Relaxed structures: Ni2MnSn

The amount of In in Ni2MnSn was varied, by putting it in place of one Sn atom in cells of 32 and 16 atoms. In each cell the atoms and the lattice relaxed.

Ni2MnSn (Fm-3m), spin-polarized, relaxed in r2SCAN (VASP):
{"group": "Fm-3m", "cell": {"a": 6.019}, "sites": [["Mn", "4a", 0, 0, 0], ["Ni", "8c", 0.25, 0.25, 0.25], ["Sn", "4b", 0, 0, 0.5]]}

In substituting for Sn in Ni2MnSn (Fm-3m), 12.5% In, spin-polarized, relaxed in PBEsol (VASP):
{"group": "Fm-3m", "cell": {"a": 11.923}, "sites": [["In", "4b", 0, 0, 0.5], ["Mn", "8c", 0.25, 0.25, 0.25], ["Mn", "24e", 0, 0, 0.2513], ["Ni", "32f", 0.1249, 0.1249, 0.1249], ["Ni", "32f", 0.126, 0.126, 0.374], ["Sn", "4a", 0, 0, 0], ["Sn", "24d", 0, 0.25, 0.25]]}

In substituting for Sn in Ni2MnSn (Fm-3m), 25% In, spin-polarized, relaxed in PBEsol (VASP):
{"group": "Pm-3m", "cell": {"a": 5.963}, "sites": [["In", "1b", 0.5, 0.5, 0.5], ["Mn", "1a", 0, 0, 0], ["Mn", "3c", 0, 0.5, 0.5], ["Ni", "8g", 0.2483, 0.2483, 0.2483], ["Sn", "3d", 0, 0, 0.5]]}

In substituting for Sn in Ni2MnSn (Fm-3m), 25% In, spin-polarized, relaxed in r2SCAN (VASP):
{"group": "Pm-3m", "cell": {"a": 6.019}, "sites": [["In", "1b", 0.5, 0.5, 0.5], ["Mn", "1a", 0, 0, 0], ["Mn", "3c", 0, 0.5, 0.5], ["Ni", "8g", 0.2479, 0.2479, 0.2479], ["Sn", "3d", 0, 0, 0.5]]}
